Relaxed structures: HfZrO4

In HfZrO4, every Zr atom was replaced by Ti, Nb or Sn. Each began in the structure of HfZrO4, and the atoms and the lattice relaxed within its symmetry.

HfSnO4 (P21/m), relaxed in PBEsol (VASP):
{"group": "P2_1/m", "cell": {"a": 5.877, "b": 3.446, "c": 7.228, "beta": 110.58}, "sites": [["Hf", "2e", 0.2793, 0.75, 0.0429], ["O", "2e", 0.0881, 0.25, 0.1494], ["O", "2e", 0.1631, 0.75, 0.5871], ["O", "2e", 0.3442, 0.25, 0.9223], ["O", "2e", 0.4152, 0.75, 0.3488], ["Sn", "2e", 0.2246, 0.25, 0.4557]]}

HfTiO4 (P21/m), held on the lattice of HfZrO4, relaxed in PBEsol (VASP):
{"group": "P2_1/m", "cell": {"a": 6.267, "b": 3.571, "c": 6.269, "beta": 110.6}, "sites": [["Hf", "2e", 0.2469, 0.75, 0.9966], ["O", "2e", 0.102, 0.25, 0.1734], ["O", "2e", 0.1764, 0.75, 0.589], ["O", "2e", 0.3404, 0.25, 0.9026], ["O", "2e", 0.4236, 0.75, 0.3447], ["Ti", "2e", 0.2637, 0.25, 0.514]]}
